Relaxed structures: TeSe2

Sheets with different numbers of (0001) layers were taken from layered TeSe2, stacked as in the bulk. Each sheet stands free in vacuum, and its atoms and in-plane lattice relaxed.

TeSe2 (R-3m), relaxed in HSE06+D3 (VASP):
{"group": "R-3m", "cell": {"a": 3.912, "c": 37.546}, "sites": [["Se", "6c", 0, 0, 0.123], ["Se", "6c", 0, 0, 0.2897], ["Te", "3a", 0, 0, 0], ["Te", "3b", 0, 0, 0.5]]}

TeSe2 (R-3m), relaxed in rVV10 (our DFT code):
{"group": "R-3m", "cell": {"a": 4.04, "c": 36.324}, "sites": [["Se", "6c", 0, 0, 0.1199], ["Se", "6c", 0, 0, 0.2865], ["Te", "3a", 0, 0, 0], ["Te", "3b", 0, 0, 0.5]]}

TeSe2 (R-3m), relaxed in r2SCAN+D3(BJ) (our DFT code):
{"group": "R-3m", "cell": {"a": 3.938, "c": 37.009}, "sites": [["Se", "6c", 0, 0, 0.1217], ["Se", "6c", 0, 0, 0.2884], ["Te", "3a", 0, 0, 0], ["Te", "3b", 0, 0, 0.5]]}

TeSe2 (R-3m), relaxed in optPBE-vdW (VASP):
{"group": "R-3m", "cell": {"a": 4.015, "c": 37.549}, "sites": [["Se", "6c", 0, 0, 0.1217], ["Se", "6c", 0, 0, 0.2883], ["Te", "3a", 0, 0, 0], ["Te", "3b", 0, 0, 0.5]]}

A sheet of TeSe2 (R-3m), 1 layer, relaxed in HSE06+D3 (VASP):
3
Lattice="3.9124 0 0 -1.9562 3.3883 0 0 0 16.3991" pbc="T T F"
Se 0 2.259 6.563
Te 0 0 8.2
Se 1.956 1.129 9.836

A sheet of TeSe2 (R-3m), 1 layer, relaxed in rVV10 (our DFT code):
3
Lattice="4.0111 0 0 -2.0056 3.4737 0 0 0 16.3991" pbc="T T F"
Se 0 2.316 6.508
Te 0 0 8.2
Se 2.006 1.158 9.891

A sheet of TeSe2 (R-3m), 1 layer, relaxed in r2SCAN+D3(BJ) (our DFT code):
3
Lattice="3.9343 0 0 -1.9671 3.4072 0 0 0 16.3991" pbc="T T F"
Se 0 2.271 6.542
Te 0 0 8.2
Se 1.967 1.136 9.857

A sheet of TeSe2 (R-3m), 1 layer, relaxed in optPBE-vdW (VASP):
3
Lattice="3.9931 0 0 -1.9966 3.4581 0 0 0 16.3991" pbc="T T F"
Se 0 2.305 6.512
Te 0 0 8.2
Se 1.997 1.153 9.887

A sheet of TeSe2 (R-3m), 2 layers, relaxed in HSE06+D3 (VASP):
6
Lattice="3.9112 0 0 -1.9556 3.3872 0 0 0 22.4516" pbc="T T F"
Se 0 2.258 6.44
Te 0 0 8.077
Se 1.956 1.129 9.718
Se 0 0 12.735
Te 0 2.258 14.375
Se 1.956 1.129 16.012

A sheet of TeSe2 (R-3m), 2 layers, relaxed in rVV10 (our DFT code):
6
Lattice="4.0218 0 0 -2.0109 3.483 0 0 0 22.4516" pbc="T T F"
Se 0 2.322 6.476
Te 0 0 8.167
Se 2.011 1.161 9.869
Se 0 0 12.584
Te 0 2.322 14.284
Se 2.011 1.161 15.976

A sheet of TeSe2 (R-3m), 2 layers, relaxed in r2SCAN+D3(BJ) (our DFT code):
6
Lattice="3.9349 0 0 -1.9675 3.4077 0 0 0 22.4516" pbc="T T F"
Se 0 2.272 6.467
Te 0 0 8.125
Se 1.967 1.136 9.788
Se 0 0 12.664
Te 0 2.272 14.327
Se 1.967 1.136 15.985

A sheet of TeSe2 (R-3m), 2 layers, relaxed in optPBE-vdW (VASP):
6
Lattice="4.0018 0 0 -2.0009 3.4656 0 0 0 22.4516" pbc="T T F"
Se 0 2.31 6.384
Te 0 0 8.07
Se 2.001 1.155 9.764
Se 0 0 12.688
Te 0 2.31 14.382
Se 2.001 1.155 16.068

A sheet of TeSe2 (R-3m), 3 layers, relaxed in HSE06+D3 (VASP):
9
Lattice="3.9117 0 0 -1.9558 3.3876 0 0 0 28.5049" pbc="T T F"
Se 0 2.258 6.342
Te 0 0 7.978
Se 1.956 1.129 9.617
Se 0 0 12.614
Te 0 2.258 14.252
Se 1.956 1.129 15.891
Se 0 0 18.887
Te 1.956 1.129 20.527
Se 0 2.258 22.162

A sheet of TeSe2 (R-3m), 3 layers, relaxed in rVV10 (our DFT code):
9
Lattice="4.0271 0 0 -2.0136 3.4876 0 0 0 28.5049" pbc="T T F"
Se 0 2.325 6.466
Te 0 0 8.153
Se 2.014 1.163 9.854
Se 0 0 12.549
Te 0 2.325 14.252
Se 2.014 1.163 15.956
Se 0 0 18.651
Te 2.014 1.163 20.352
Se 0 2.325 22.039

A sheet of TeSe2 (R-3m), 3 layers, relaxed in r2SCAN+D3(BJ) (our DFT code):
9
Lattice="3.9362 0 0 -1.9681 3.4088 0 0 0 28.5049" pbc="T T F"
Se 0 2.273 6.421
Te 0 0 8.079
Se 1.968 1.136 9.741
Se 0 0 12.589
Te 0 2.273 14.252
Se 1.968 1.136 15.916
Se 0 0 18.764
Te 1.968 1.136 20.426
Se 0 2.273 22.083

A sheet of TeSe2 (R-3m), 3 layers, relaxed in optPBE-vdW (VASP):
9
Lattice="4.0058 0 0 -2.0029 3.4691 0 0 0 28.5049" pbc="T T F"
Se 0 2.313 6.276
Te 0 0 7.96
Se 2.003 1.156 9.653
Se 0 0 12.559
Te 0 2.313 14.252
Se 2.003 1.156 15.946
Se 0 0 18.852
Te 2.003 1.156 20.545
Se 0 2.313 22.229

A sheet of TeSe2 (R-3m), 5 layers, relaxed in HSE06+D3 (VASP):
15
Lattice="3.9136 0 0 -1.9568 3.3893 0 0 0 40.6107" pbc="T T F"
Se 0 2.26 6.232
Te 0 0 7.868
Se 1.957 1.13 9.508
Se 0 0 12.469
Te 0 2.26 14.107
Se 1.957 1.13 15.746
Se 0 0 18.666
Te 1.957 1.13 20.305
Se 0 2.26 21.945
Se 1.957 1.13 24.865
Te 0 0 26.504
Se 0 2.26 28.142
Se 1.957 1.13 31.103
Te 0 2.26 32.743
Se 0 0 34.379

A sheet of TeSe2 (R-3m), 5 layers, relaxed in rVV10 (our DFT code):
15
Lattice="4.0326 0 0 -2.0163 3.4923 0 0 0 40.6107" pbc="T T F"
Se 0 2.328 6.471
Te 0 0 8.156
Se 2.016 1.164 9.855
Se 0 0 12.54
Te 0 2.328 14.241
Se 2.016 1.164 15.944
Se 0 0 18.602
Te 2.016 1.164 20.305
Se 0 2.328 22.008
Se 2.016 1.164 24.667
Te 0 0 26.37
Se 0 2.328 28.071
Se 2.016 1.164 30.756
Te 0 2.328 32.455
Se 0 0 34.14

A sheet of TeSe2 (R-3m), 5 layers, relaxed in r2SCAN+D3(BJ) (our DFT code):
15
Lattice="3.9363 0 0 -1.9681 3.4089 0 0 0 40.6107" pbc="T T F"
Se 0 2.273 6.288
Te 0 0 7.946
Se 1.968 1.136 9.609
Se 0 0 12.468
Te 0 2.273 14.131
Se 1.968 1.136 15.796
Se 0 0 18.641
Te 1.968 1.136 20.305
Se 0 2.273 21.97
Se 1.968 1.136 24.815
Te 0 0 26.48
Se 0 2.273 28.143
Se 1.968 1.136 31.002
Te 0 2.273 32.665
Se 0 0 34.323

A sheet of TeSe2 (R-3m), 5 layers, relaxed in optPBE-vdW (VASP):
15
Lattice="4.0073 0 0 -2.0037 3.4704 0 0 0 40.6107" pbc="T T F"
Se 0 2.314 5.998
Te 0 0 7.682
Se 2.004 1.157 9.374
Se 0 0 12.301
Te 0 2.314 13.994
Se 2.004 1.157 15.689
Se 0 0 18.611
Te 2.004 1.157 20.305
Se 0 2.314 22
Se 2.004 1.157 24.922
Te 0 0 26.617
Se 0 2.314 28.31
Se 2.004 1.157 31.237
Te 0 2.314 32.929
Se 0 0 34.613
